Orthorhombic MnAlIn from first principles

MnAlIn was derived from MnGa2 (P4/mmm) by replacing Ga by Al, then replacing 50% of the Al by In in an ordered pattern.

Our DFT code relaxed the cell in r2SCAN, with our DFT code's soft PAW datasets, plane waves to 500 eV, Gaussian smearing of 0.1 eV. A copy was also relaxed with the hybrid HSE06 (our DFT code) and PBEsol (our DFT code).

Computing times, on virtual CPUs of a shared AMD EPYC server
Method | k-points | One run
r2SCAN (our DFT code) | 9×9×9 | 1.8 min on 1 CPU
r2SCAN (VASP) | 9×9×9 | not given
PBEsol (our DFT code) | 9×9×9 | 75 s on 1 CPU
r2SCAN+SOC (VASP) | 9×9×9 | not given
r2SCAN (our DFT code, second run) | 9×9×9 | 61 s on 1 CPU
HSE06 (our DFT code) | 7×7×7 | 56 s on 8 CPUs
HSE03 (our DFT code) | 7×7×7 | 58 s on 8 CPUs
PBEsol+DMFT (w2dynamics) | 8×8×8 | not given
One run is the wall time to compute the 6-atom cell from scratch, at fixed geometry with those k-points, plus any analysis of its bands, orbitals and charges, which differs between methods. DMFT's k-points and times are for primitive cells, which can have fewer atoms, and one run covers its bands and all the iterations of its loop.

r2SCAN tends to overstate a metal's moments. The formation energy's elemental references include antiferromagnetic fcc Mn. HSE06 tends to make a metal's bands too wide and its moments too large, so a GGA is often nearer to measurement. Bulk MnAlIn was computed with parallel spins. At its relaxed geometry under PBEsol, one antiparallel start ends about 15 meV per magnetic atom lower, so the moment, gap and stability given are not the ground state's. That test may not hold for r2SCAN, which finds much larger moments.

Method | Formation energy (eV/atom) | Spin moment per atom (μB) | Volume per atom (Å³) | Bulk modulus (GPa)
r2SCAN | −0.019 | 0.96 | 19.72 | n/a
HSE06 | 0.094 | 1.15 | 21.07 | 51
PBEsol | 0.037 | 0.48 | 17.90 | 84

It has no band gap in r2SCAN. It has none in HSE06 or HSE03 either. r2SCAN-L in the program VASP has no result, as it failed a test of convergence. Dynamical mean-field theory (PBEsol+DMFT in w2dynamics; U = 6 eV and J = 0.76 eV on Mn d) describes the paramagnet at 600 K. Such results depend on U and J. The paramagnet is a bad metal, in which d electrons of Mn scatter too strongly to form quasiparticles, so it has no mass enhancement. It has unscreened d moments of up to 2.3 μB.

At 0 K, r2SCAN finds no imaginary vibration at the zone centre, though the hybrid HSE03 in our DFT code finds it unstable in this magnetic order. Its r2SCAN energy of mixing from MnAl2 and MnIn2 in the P4/mmm structure is +84 meV/atom.

The crystal is orthorhombic (Imma). Its primitive cell in extended XYZ format, in Å:
6
Lattice="4.5698 -0.0136 2.8336 -0.0136 4.5698 2.8336 0.0136 -4.5698 2.8336" pbc="T T T"
Mn 0 0 0
Mn 0 0 2.834
In -0.007 2.285 1.417
In 2.285 -0.007 1.417
Al 0.007 -2.285 1.417
Al 2.285 -0.007 4.25